Crystal record: CdCuSi (P63/mmc)

CdCuSi was derived from LaCuSi (P63/mmc) by replacing La by Cd.

PBEsol: plane-wave DFT, gave the structure
PET-MAD-S 1.6: machine-learned potential, relaxed for itself

Computing times, on virtual CPUs of a shared Intel Xeon (Granite Rapids) server
Method | k-points | One run
PBEsol | 11×11×5 | 32 s on 1 CPU
r2SCAN | 11×11×5 | 35 s on 1 CPU
PET-MAD-S 1.6 | n/a | under 1 s on 1 CPU
One run is the wall time to compute the 6-atom cell from scratch, at fixed geometry with those k-points, plus any analysis of its bands, orbitals and charges, which differs between methods.

PBEsol: This metal's shear constants change too much with the k-mesh or smearing to give. The plasma energy is the unscreened one, from the bands' slopes on the Fermi surface, which was sampled on a fine grid of its own, and not on the k-mesh. It is not the plasmon's energy, which is shifted by transitions between bands. Among metals that have been measured, Drude fits to optical data mostly come within 10% of such values for simple and noble metals. They are up to about 40% lower for transition metals and their compounds, and lower still for strongly correlated ones. The mean over directions is a root mean square. The product ρλ of resistivity and mean free path follows from the Fermi surface alone, which was sampled on a fine grid of its own, and not on the k-mesh. It assumes one mean free path λ for all electrons, and gives neither ρ nor λ by itself. The smaller it is, the less resistivity a thin film's or wire's surfaces add. As a guide to real films it is rough: among metals that have been measured, fits to resistivity against thickness match it for some, and are larger for most, at times tenfold. The mean over directions is a harmonic one.

{"space_group": "P63/mmc (No. 194)", "abc_angstrom": [4.049, 4.049, 6.938], "angles": [90, 90, 120], "sites": [["Si", "2c", 0.3333, 0.6667, 0.25], ["Cu", "2d", 0.6667, 0.3333, 0.25], ["Cd", "2a", 0, 0, 0]]}

At 0 K, PBEsol finds it unstable, with imaginary vibration at the zone centre (down to 39i cm⁻¹). In PBEsol it is unstable against its elements.

Property | PBEsol | PET-MAD-S 1.6
Formation energy (eV/atom) | 0.209 | 0.249
Volume per atom (Å³) | 16.42 | 17.01
Drude plasma energy (mean over directions), in eV | 8.39 | n/a
Resistivity times mean free path, ρλ (mean over directions), in 10⁻¹⁶ Ω m² | 7.72 | n/a

It has no band gap in PBEsol.